Relaxed structures: Nb2CN

Biaxial strain was applied to Nb2CN in the (100) plane. Positive strain is tensile. Indices refer to the conventional cell of the ordered crystal (Pmm2). On the hexagonal axes of the simpler crystal in which C and N aren't told apart, (100) is of the type {0001}. The atoms and the rest of the lattice relaxed, so that the only stress is the imposed one.

Nb2CN (Pmm2), relaxed in PBE:
{"group": "Pmm2", "cell": {"a": 2.868, "b": 3.014, "c": 5.203}, "sites": [["C", "1a", 0, 0, 0.8358], ["N", "1b", 0, 0.5, 0.3306], ["Nb", "1c", 0.5, 0, 0.1652], ["Nb", "1d", 0.5, 0.5, 0.6683]]}

Nb2CN (Pmm2), -2% biaxial strain in the (100) plane, relaxed in PBE:
{"group": "Pmm2", "cell": {"a": 2.887, "b": 2.954, "c": 5.099}, "sites": [["C", "1a", 0, 0, 0.8356], ["N", "1b", 0, 0.5, 0.3309], ["Nb", "1c", 0.5, 0, 0.1656], ["Nb", "1d", 0.5, 0.5, 0.6679]]}

Nb2CN (Pmm2), -1% biaxial strain in the (100) plane, relaxed in PBE:
{"group": "Pmm2", "cell": {"a": 2.878, "b": 2.984, "c": 5.151}, "sites": [["C", "1a", 0, 0, 0.8357], ["N", "1b", 0, 0.5, 0.3308], ["Nb", "1c", 0.5, 0, 0.1654], ["Nb", "1d", 0.5, 0.5, 0.6681]]}

Nb2CN (Pmm2), +1% biaxial strain in the (100) plane, relaxed in PBE:
{"group": "Pmm2", "cell": {"a": 2.86, "b": 3.045, "c": 5.255}, "sites": [["C", "1a", 0, 0, 0.836], ["N", "1b", 0, 0.5, 0.3305], ["Nb", "1c", 0.5, 0, 0.165], ["Nb", "1d", 0.5, 0.5, 0.6685]]}

Nb2CN (Pmm2), +2% biaxial strain in the (100) plane, relaxed in PBE:
{"group": "Pmm2", "cell": {"a": 2.852, "b": 3.075, "c": 5.307}, "sites": [["C", "1a", 0, 0, 0.8361], ["N", "1b", 0, 0.5, 0.3303], ["Nb", "1c", 0.5, 0, 0.1648], ["Nb", "1d", 0.5, 0.5, 0.6687]]}

Nb2CN (Pmm2), +2% biaxial strain in the (100) plane, other dimensions held, relaxed in PBE:
{"group": "Pmm2", "cell": {"a": 2.868, "b": 3.075, "c": 5.307}, "sites": [["C", "1a", 0, 0, 0.8361], ["N", "1b", 0, 0.5, 0.3303], ["Nb", "1c", 0.5, 0, 0.1647], ["Nb", "1d", 0.5, 0.5, 0.6688]]}
